MnSeO4F (Pnma)

The starting structure is that of YSO4F (Pnma), with Y replaced by Mn, and S replaced by Se.

Method
VASP relaxed the atoms and the lattice in PBE+U, with PBE PAW potentials (O, F, Mn_pv, Se), a 520 eV cutoff, Gaussian smearing of 0.05 eV, U = 3.9 eV on Mn d and 3×4×3 k-points along the computed cell's own vectors. r2SCAN was run once at that geometry, with no U, from the same starting spins. The spins are collinear and spin–orbit coupling is left out, so no moment has an orbital part. An atom's moment is the part within a sphere round it, so the atoms' moments needn't add up to the cell's. In a test, such moments on V to Ni lay typically 0.2 to 0.4 μB from measured ordered moments. In a test, a search of spin orders like the one below ended with antiparallel spins for three in four known antiferromagnets, and with parallel ones for seven in eight ferromagnets.

Computing times, on virtual CPUs of a shared server
Method | k-points | Work | Runs | Total CPU time
PBE+U (VASP) | 3×4×3 | 1 cell of 28 atoms, relaxed | 6 | 3.7 h
r2SCAN (VASP) | 3×4×3 | 1 cell of 28 atoms, fixed geometry | 1 | 1.7 h
A total includes any relaxation, mostly from another method's geometry, and further runs for band edges, spin states, other properties or references, whose cells and meshes can differ.

A machine-learned potential finds that the relaxed structure, once disturbed, distorts and gains about 8 meV per atom or more. The atoms moved far, or the cell changed much in shape, as it relaxed. So its bonds may not be those of the starting structure. The PBE+U formation energy is against the pure elements, each relaxed by the same method but with no U on Mn. It includes the fitted corrections of Wang et al. (2021) that the Materials Project uses: −0.687 eV for each O, −0.462 eV for each F and −1.668 eV for each Mn. In a test on known compounds, such values lay typically 0.05 eV per atom from measured enthalpies, and over 0.18 in one case of ten. It doesn't show whether the crystal is stable against other compounds.

Results
Net spin moment of the 28-atom cell: PBE+U gives 0.00 μB, r2SCAN gives 0.00 μB
Formation energy: PBE+U gives −1.606 eV/atom
Volume: PBE+U gives 13.93 Å³ per atom

In PBE+U the state given has antiparallel spins that cancel, and a gap at the computed k-points. Its spins started with sizes of 5 μB on Mn. The crystal was first relaxed from a start with parallel spins, and two other patterns of signs were then tried at that geometry. The lower lay 3 meV per atom of Mn below the first state, so it was relaxed in its turn and is the one given. The first had parallel spins, with a net moment of 16.00 μB for this cell. So small a difference leaves the true order open. The relaxation kept the symmetry of the atoms and their starting spins. Any distortions of under 0.02 Å were then averaged out.

Structure
The crystal is orthorhombic (Pnma). Its 28-atom cell in extended XYZ format, in Å:
28
Lattice="7.6301 0 0 0 6.3696 0 0 0 8.0272" pbc="T T T"
O 4.259 4.777 0.106
O 7.187 1.592 4.12
O 3.371 1.592 7.921
O 0.444 4.777 3.907
O 5.268 4.777 3.949
O 6.177 1.592 7.962
O 2.362 1.592 4.079
O 1.453 4.777 0.065
O 2.845 6.04 2.103
O 0.97 0.329 6.117
O 4.785 2.856 5.924
O 6.661 3.514 1.91
O 0.97 2.856 6.117
O 2.845 3.514 2.103
O 6.661 6.04 1.91
O 4.785 0.329 5.924
F 2.876 4.777 5.533
F 0.939 1.592 1.52
F 4.754 1.592 2.494
F 6.691 4.777 6.508
Mn 4.782 4.777 6.084
Mn 6.663 1.592 2.07
Mn 2.848 1.592 1.943
Mn 0.967 4.777 5.957
Se 2.83 4.777 0.972
Se 0.985 1.592 4.986
Se 4.8 1.592 7.055
Se 6.645 4.777 3.041

Spin moments in μB, in the same order of atoms:
PBE+U: 0.01 −0.01 −0.01 0.01 0.01 −0.01 −0.01 0.01 0.06 −0.06 −0.06 0.06 −0.06 0.06 0.06 −0.06 0.01 −0.01 −0.01 0.01 3.88 −3.88 −3.88 3.88 0.00 0.00 0.00 0.00
r2SCAN: 0.02 −0.02 −0.02 0.02 0.01 −0.01 −0.01 0.01 0.04 −0.04 −0.04 0.04 −0.04 0.04 0.04 −0.04 0.03 −0.03 −0.03 0.03 3.77 −3.77 −3.77 3.77 0.00 0.00 0.00 0.00